Computed properties of NbWRe2Te8 (Pmm2)

The starting structure is that of WTe2 (P6_3/mmc), with 1/2 of the W replaced by Re and 1/4 of the W replaced by Nb in one ordered arrangement.

How was it computed?
Structure relaxed by r2SCAN+rVV10 in the program VASP. Relaxed separately: rev-vdW-DF2 (VASP).

Computing times, on virtual CPUs of a shared AMD EPYC server
Method | k-points | One run
r2SCAN+rVV10 (VASP) | 9×2×5 | 5 min on 16 CPUs
rev-vdW-DF2 (VASP) | 9×2×5 | 3.8 min on 16 CPUs
r2SCAN (VASP) | 9×2×5 | 8.5 min on 4 CPUs
MS0 (VASP) | 9×2×5 | 9.4 min on 4 CPUs
One run is the wall time to compute the 12-atom cell from scratch, at fixed geometry with those k-points, plus any analysis of its bands, orbitals and charges, which differs between methods.

A machine-learned potential finds that this structure, once disturbed, distorts and gains at least 8 meV per atom. The density of states is a broadened average over interpolated bands, and can be 20% or more from the value at the Fermi level itself.

What does the calculation predict?
Method | Formation energy (eV/atom) | Volume per atom (Å³) | Density of states within 0.4 eV of E_F (states/eV per atom)
r2SCAN+rVV10 | −0.102 | 25.84 | 0.46
rev-vdW-DF2 | −0.057 | 25.32 | 0.53

It has no band gap in r2SCAN+rVV10, and the states at the Fermi level are mainly Re d, Nb d and Te p.

Where are the atoms?
The crystal is orthorhombic (Pmm2). Its primitive cell in POSCAR format:
NbWRe2Te8
1.0
3.4942 0 0
0 14.1285 0
0 0 6.2812
Nb Te W Re
1 8 1 2
Direct
0 0 0.1846
0.5 0.6089 0.6512
0 0.8744 0.837
0 0.1256 0.837
0.5 0.3911 0.6512
0 0.6379 0.165
0.5 0.8665 0.3445
0.5 0.1335 0.3445
0 0.3621 0.165
0.5 0 0.6579
0 0.5 0.8839
0.5 0.5 0.2781